Computed properties of La2SnBr2 (R-3m)

La2SnBr2 was derived from La2SnI2 (R-3m) by replacing I by Br.

How was it computed?
Structure relaxed by HSE06+D3 in the program VASP. Also run on that structure: LDA+SOC (VASP). Relaxed separately: r2SCAN+D3(BJ) (our DFT code).

Computing times, on virtual CPUs of a shared AMD EPYC server
Method | k-points | One run
HSE06+D3 (VASP) | 4×4×4 | not given
r2SCAN+D3(BJ) (our DFT code) | 6×6×6 | 29 s on 1 CPU
LDA+SOC (VASP) | 6×6×6 | not given
TPSS (VASP) | 6×6×6 | not given
CAM-B3LYP (VASP) | 3×3×3 | not given
RPA@r2SCAN (VASP) | n/a | not given
One run is the wall time to compute the 5-atom cell from scratch, at fixed geometry with those k-points, plus any analysis of its bands, orbitals and charges, which differs between methods. Semilocal runs correct the energies, forces and stresses of HSE06+D3 (VASP) for a coarse k-mesh, and a single run's time leaves them out. The RPA's time for a cell covers about twenty starts of its program, on the primitive cell and several k-meshes, which count as one run.

The formation energy's elemental references include the Br2 molecule. HSE06+D3 (VASP): In tests on layered crystals, this functional mostly had a layer's own lattice within 1%, but put the layers 2 to 3% too far apart. The HSE06+D3 k-mesh is coarse, which can put its gap about 0.05 eV off.

Where are the atoms?
{"space_group": "R-3m (No. 166, hexagonal axes)", "abc_angstrom": [4.547, 4.547, 30.355], "angles": [90, 90, 120], "sites": [["Sn", "3a", 0, 0, 0], ["Br", "6c", 0, 0, 0.2183], ["La", "6c", 0, 0, 0.3934]]}

What is known of its stability?
At 0 K, optPBE-vdW in the program VASP finds no imaginary vibration at the zone centre. The RPA's numerical error is about 5 meV per atom in a crystal with a clear gap and 15 in one without, or at times three times that, so it doesn't resolve smaller differences. In RPA@r2SCAN (VASP), at the HSE06+D3 geometry, this crystal's formation energy from the elements is −1.600 eV/atom.

What does the calculation predict?
Property | Method and value
Band gap (eV) | HSE06+D3 gives 0.54, r2SCAN+D3(BJ) gives 0.42, LDA+SOC gives 0.10
Formation energy (eV/atom) | r2SCAN+D3(BJ) gives −1.776
Volume per atom (Å³) | HSE06+D3 gives 36.23, r2SCAN+D3(BJ) gives 35.87
Harmonic-mean electron mass (m_e) | r2SCAN+D3(BJ) gives 0.386
Harmonic-mean hole mass (m_e) | r2SCAN+D3(BJ) gives 0.68

In HSE06+D3 the gap is indirect; the valence edge is mainly Sn p and La d; the conduction edge is mainly La d. CAM-B3LYP typically makes a semiconductor's gap 2.5 eV too wide. The hybrid CAM-B3LYP in the program VASP disagrees on the band gap, giving 3.37 eV.